Relaxed structures: SnGeSi2O8

Hydrostatic pressure was applied to SnGeSi2O8. The atoms and the lattice relaxed at each pressure.

SnGeSi2O8 (Cmmm), at 5 GPa, relaxed in PBEsol (VASP):
{"group": "Cmmm", "cell": {"a": 6.103, "b": 6.249, "c": 5.73}, "sites": [["Ge", "2d", 0, 0, 0.5], ["O", "4i", 0, 0.3244, 0], ["O", "4j", 0, 0.3121, 0.5], ["O", "8o", 0.211, 0, 0.2661], ["Si", "4l", 0, 0.5, 0.2569], ["Sn", "2a", 0, 0, 0]]}

SnGeSi2O8 (Cmmm), at 10 GPa, relaxed in PBEsol (VASP):
{"group": "Cmmm", "cell": {"a": 6.065, "b": 6.203, "c": 5.707}, "sites": [["Ge", "2d", 0, 0, 0.5], ["O", "4i", 0, 0.3241, 0], ["O", "4j", 0, 0.3114, 0.5], ["O", "8o", 0.2114, 0, 0.2661], ["Si", "4l", 0, 0.5, 0.2569], ["Sn", "2a", 0, 0, 0]]}

SnGeSi2O8 (Cmmm), at 15 GPa, relaxed in PBEsol (VASP):
{"group": "Cmmm", "cell": {"a": 6.03, "b": 6.162, "c": 5.684}, "sites": [["Ge", "2d", 0, 0, 0.5], ["O", "4i", 0, 0.3239, 0], ["O", "4j", 0, 0.3108, 0.5], ["O", "8o", 0.2118, 0, 0.2662], ["Si", "4l", 0, 0.5, 0.2569], ["Sn", "2a", 0, 0, 0]]}

SnGeSi2O8 (Cmmm), at 20 GPa, relaxed in PBEsol (VASP):
{"group": "Cmmm", "cell": {"a": 5.998, "b": 6.124, "c": 5.663}, "sites": [["Ge", "2d", 0, 0, 0.5], ["O", "4i", 0, 0.3237, 0], ["O", "4j", 0, 0.3103, 0.5], ["O", "8o", 0.2121, 0, 0.2663], ["Si", "4l", 0, 0.5, 0.2569], ["Sn", "2a", 0, 0, 0]]}
